Crystal record: In4Al4N2As5P (Cm)

In4Al4N2As5P was built from In2Al2NAs3 (Amm2; itself made from InAs by substitution) by replacing 16.7% of the As by P in an ordered pattern.

How was it computed?
The geometry is from r2SCAN (VASP, 520 eV cutoff) under symmetry constraints. Values from PBEsol (VASP) follow a separate relaxation.

Computing times, on virtual CPUs of a shared Intel Xeon server
Method | k-points | One run
r2SCAN (VASP) | 5×5×5 | 3.9 min on 12 CPUs
PBEsol (VASP) | 5×5×5 | 3.8 min on 4 CPUs
mBEEF (VASP) | 5×5×5 | 8.1 min on 6 CPUs
One run is the wall time to compute the 16-atom cell from scratch, at fixed geometry with those k-points, plus any analysis of its bands, orbitals and charges, which differs between methods.

The formation energy's elemental references include orthorhombic P. The density of states is a broadened average over interpolated bands, and can be 20% or more from the value at the Fermi level itself.

Where are the atoms?
The crystal is monoclinic (Cm). Its primitive cell in extended XYZ format, in Å:
16
Lattice="-3.9883 -5.5046 3.9229 3.9883 5.4926 3.906 -3.9883 5.5046 -3.9229" pbc="T T T"
N -1.98 0.16 3.912
N -2.008 5.664 -0.011
Al -1.954 1.217 5.535
Al -2.034 6.722 1.612
Al -1.989 1.2 2.289
Al -1.999 6.705 -1.634
P 0 2.556 5.841
As 0 8.057 1.927
As 0 2.581 1.969
As -3.988 2.569 1.971
As -5.976 0.246 -0.003
As -2.001 0.246 -0.003
In 0 9.69 -0.004
In 0 4.155 3.952
In -3.988 -1.178 3.89
In -3.988 4.347 -0.012

What is known of its stability?
At 0 K, the machine-learned potential PET-MAD-S 1.6 finds no imaginary vibration at the zone centre. Its r2SCAN energy of mixing from In2Al2NAs3 and In2Al2NP3 in the Amm2 structure is +4 meV/atom.

What does the calculation predict?
Formation energy (eV/atom): r2SCAN gives −0.406, PBEsol gives −0.254
Volume per atom (Å³): r2SCAN gives 21.46, PBEsol gives 21.30
Density of states within 0.4 eV of E_F (states/eV per atom): r2SCAN gives 0.13, PBEsol gives 0.16

It has no band gap in r2SCAN. The tight-binding model GFN1-xTB has no result, as it failed a test of convergence.